Crystal record: La2NiZn (Amm2)

This crystal was modelled from Y2NiZn (Amm2) by replacing Y by La.

Method
The DFT code relaxed the cell in r2SCAN, with the DFT code's soft PAW datasets, plane waves to 500 eV, Gaussian smearing of 0.1 eV. A copy was also relaxed with the hybrid HSE06, PBEsol and the machine-learned potential SevenNet-l3i5.

Computing times, on virtual CPUs of a shared AMD EPYC server
Method | k-points | One run
r2SCAN | 9×12×12 | 1.9 min on 1 CPU
PBEsol | 9×12×12 | 76 s on 1 CPU
r2SCAN+rVV10 | 9×12×12 | 2.7 min on 2 CPUs
HSE06 | 7×10×10 | 58 s on 8 CPUs
SevenNet-l3i5 | n/a | under 1 s on 1 CPU
One run is the wall time to compute the 4-atom cell from scratch, at fixed geometry with those k-points, plus any analysis of its bands, orbitals and charges, which differs between methods.

The properties listed below are for a state with no moment on Ni. The Fermi velocity is from interpolated bands, which at times puts it 10 to 20% too low. HSE06 tends to make a metal's bands too wide and its moments too large, so a GGA is often nearer to measurement. The density of states is a broadened average over interpolated bands, and can be 20% or more from the value at the Fermi level itself.

Structure
The crystal is orthorhombic (Amm2). Its primitive cell in extended XYZ format, in Å:
4
Lattice="4.5604 0 0 0 1.9631 5.7121 0 -1.9631 5.7121" pbc="T T T"
Ni 0 0 3.545
Zn 2.28 0 4.857
La 0 0 11.296
La 2.28 0 8.233

Properties
Property | r2SCAN | HSE06 | PBEsol | SevenNet-l3i5
Formation energy (eV/atom) | −0.260 | −0.274 | −0.237 | −0.322
Volume per atom (Å³) | 25.57 | 26.19 | 24.09 | 25.21
Bulk modulus (GPa) | n/a | n/a | 44 | 52
Density of states at E_F (states/eV per atom) | 0.89 | 0.69 | 1.06 | n/a
Shear modulus (GPa) | n/a | n/a | 7 | 6
Debye temperature from elasticity (K) | n/a | n/a | 117 | 106
Highest phonon at Γ (cm⁻¹) | 173 | 180 | 181 | 146
Mean Fermi velocity (10⁵ m/s) | 2.5 | 2.5 | 2.3 | n/a

It has no band gap in r2SCAN, and the states at the Fermi level are mainly La d. It has none in HSE06 either.

Stability
At 0 K, r2SCAN finds no imaginary vibration at the zone centre, though SevenNet-l3i5 finds a vibration that is very soft or unstable.